Relaxed structures: MoSTe

Sheets with different numbers of (0001) layers were taken from layered MoSTe, stacked as in the bulk. Indices refer to the conventional cell of the ordered crystal (R3m). Each sheet stands free in vacuum, and its atoms and in-plane lattice relaxed.

A sheet of MoSTe (R3m), 2 layers, relaxed in r2SCAN+D3(BJ) (VASP):
6
Lattice="3.3518 0 0 -1.6759 2.9027 0 0 0 22.6998" pbc="T T F"
S 1.676 0.968 6.38
Mo 0 0 7.844
Te 1.676 0.968 9.735
S 0 0 12.956
Mo 0 1.935 14.421
Te 0 0 16.31
